TiAuCl6 (P-1)

TiAuCl6 was modelled from ZrAuF6 (P-1) by replacing F by Cl, then replacing Zr by Ti.

r2SCAN+D3(BJ): meta-GGA DFT (our DFT code), gave the structure
rVV10: plane-wave DFT (our DFT code), relaxed for itself
PBEsol+SOC: plane-wave DFT (VASP), at the r2SCAN+D3(BJ) geometry

Computing times, on virtual CPUs of a shared AMD EPYC server
Method | k-points | One run
r2SCAN+D3(BJ) (our DFT code) | 8×7×7 | 3.2 min on 2 CPUs
rVV10 (our DFT code) | 8×7×7 | 3.4 min on 2 CPUs
PBEsol+SOC (VASP) | 8×7×7 | not given
r2SCAN (our DFT code) | 8×7×7 | 2.8 min on 2 CPUs
MS0 (VASP) | 8×7×7 | not given
HSE06+D3(BJ) (our DFT code) | 7×6×6 | 1.8 min on 8 CPUs
One run is the wall time to compute the 8-atom cell from scratch, at fixed geometry with those k-points, plus any analysis of its bands, orbitals and charges, which differs between methods.

r2SCAN+D3(BJ) tends to overstate a metal's moments. r2SCAN+D3(BJ) often misses the gap of magnetic compounds like this one. The density of states is a broadened average over interpolated bands, and can be 20% or more from the value at the Fermi level itself. The spins were started parallel, and another order may lie lower.

Formation energy (eV/atom): r2SCAN+D3(BJ) gives −1.245, rVV10 gives −1.197
Spin moment per atom (μB): r2SCAN+D3(BJ) gives 0.12, rVV10 gives 0.09, PBEsol+SOC gives 0.06
Volume per atom (Å³): r2SCAN+D3(BJ) gives 23.51, rVV10 gives 23.74
Bulk modulus (GPa): rVV10 gives 27
Density of states at E_F (states/eV per atom): r2SCAN+D3(BJ) gives 0.12, rVV10 gives 0.39, PBEsol+SOC gives 0.50
Shear modulus (GPa): rVV10 gives 13

It has no band gap in r2SCAN+D3(BJ), and the states at the Fermi level are mainly Cl p and Au d. BEEF-vdW in the program VASP has no result, as its relaxation didn't settle in 14 steps.

At 0 K, r2SCAN+D3(BJ) finds no imaginary vibration at the zone centre.

The crystal is triclinic, P-1 (No. 2), with a = 5.850 Å, b = 6.375 Å, c = 6.414 Å, α = 115.4°, β = 90.4°, γ = 116.2°. Its sites are Cl 2i (0.093, 0.822, 0.235), 2i (0.754, 0.174, 0.262), 2i (0.477, 0.600, 0.296); Ti 1f (1/2, 0, 1/2); Au 1a (0, 0, 0).